Relaxed structures: Pb2SSe

In Pb2SSe, one S atom in 8 was replaced by Cl or Sb. All runs used one cell of 32 atoms, in which the atoms and the lattice relaxed.

Cl substituting for S in Pb2SSe (P4/nmm), 1 in 8, relaxed in r2SCAN (VASP):
{"group": "I4mm", "cell": {"a": 8.629, "c": 24.361}, "sites": [["Cl", "2a", 0, 0, 0.3123], ["Pb", "2a", 0, 0, 0.1838], ["Pb", "2a", 0, 0, 0.4401], ["Pb", "2a", 0, 0, 0.6875], ["Pb", "2a", 0, 0, 0.9374], ["Pb", "4b", 0, 0.5, 0.1905], ["Pb", "4b", 0, 0.5, 0.4354], ["Pb", "8c", 0.2407, 0.2407, 0.8151], ["Pb", "8c", 0.25, 0.25, 0.0599], ["S", "2a", 0, 0, 0.8131], ["S", "4b", 0, 0.5, 0.3137], ["S", "8c", 0.2497, 0.2497, 0.9367], ["Se", "2a", 0, 0, 0.062], ["Se", "2a", 0, 0, 0.5608], ["Se", "4b", 0, 0.5, 0.0623], ["Se", "8c", 0.2499, 0.2499, 0.6881]]}

Cl substituting for S in Pb2SSe (P4/nmm), 1 in 8, relaxed in PBEsol (Quantum ESPRESSO):
{"group": "I4mm", "cell": {"a": 8.514, "c": 24.043}, "sites": [["Cl", "2a", 0, 0, 0.3123], ["Pb", "2a", 0, 0, 0.184], ["Pb", "2a", 0, 0, 0.4399], ["Pb", "2a", 0, 0, 0.6878], ["Pb", "2a", 0, 0, 0.9371], ["Pb", "4b", 0, 0.5, 0.1904], ["Pb", "4b", 0, 0.5, 0.4356], ["Pb", "8c", 0.2412, 0.2412, 0.815], ["Pb", "8c", 0.25, 0.25, 0.0599], ["S", "2a", 0, 0, 0.813], ["S", "4b", 0, 0.5, 0.3135], ["S", "8c", 0.2498, 0.2498, 0.9368], ["Se", "2a", 0, 0, 0.0618], ["Se", "2a", 0, 0, 0.5613], ["Se", "4b", 0, 0.5, 0.0624], ["Se", "8c", 0.2499, 0.2499, 0.6881]]}

Sb substituting for S in Pb2SSe (P4/nmm), 1 in 8, spin-polarized, relaxed in r2SCAN (VASP):
{"group": "I4mm", "cell": {"a": 8.612, "c": 24.469}, "sites": [["Pb", "2a", 0, 0, 0.1862], ["Pb", "2a", 0, 0, 0.4384], ["Pb", "2a", 0, 0, 0.689], ["Pb", "2a", 0, 0, 0.9362], ["Pb", "4b", 0, 0.5, 0.192], ["Pb", "4b", 0, 0.5, 0.4356], ["Pb", "8c", 0.2446, 0.2446, 0.8157], ["Pb", "8c", 0.2499, 0.2499, 0.5598], ["S", "2a", 0, 0, 0.8133], ["S", "4b", 0, 0.5, 0.3126], ["S", "8c", 0.2495, 0.2495, 0.9369], ["Sb", "2a", 0, 0, 0.3124], ["Se", "2a", 0, 0, 0.0582], ["Se", "2a", 0, 0, 0.5658], ["Se", "4b", 0, 0.5, 0.061], ["Se", "8c", 0.2497, 0.2497, 0.6872]]}

Sb substituting for S in Pb2SSe (P4/nmm), 1 in 8, spin-polarized, relaxed in PBEsol (Quantum ESPRESSO):
{"group": "I4mm", "cell": {"a": 8.501, "c": 24.126}, "sites": [["Pb", "2a", 0, 0, 0.1855], ["Pb", "2a", 0, 0, 0.4386], ["Pb", "2a", 0, 0, 0.6897], ["Pb", "2a", 0, 0, 0.9355], ["Pb", "4b", 0, 0.5, 0.1914], ["Pb", "4b", 0, 0.5, 0.4351], ["Pb", "8c", 0.2444, 0.2444, 0.8154], ["Pb", "8c", 0.2499, 0.2499, 0.5596], ["S", "2a", 0, 0, 0.8132], ["S", "4b", 0, 0.5, 0.3132], ["S", "8c", 0.2496, 0.2496, 0.9373], ["Sb", "2a", 0, 0, 0.3121], ["Se", "2a", 0, 0, 0.0585], ["Se", "2a", 0, 0, 0.5657], ["Se", "4b", 0, 0.5, 0.0619], ["Se", "8c", 0.2498, 0.2498, 0.6872]]}
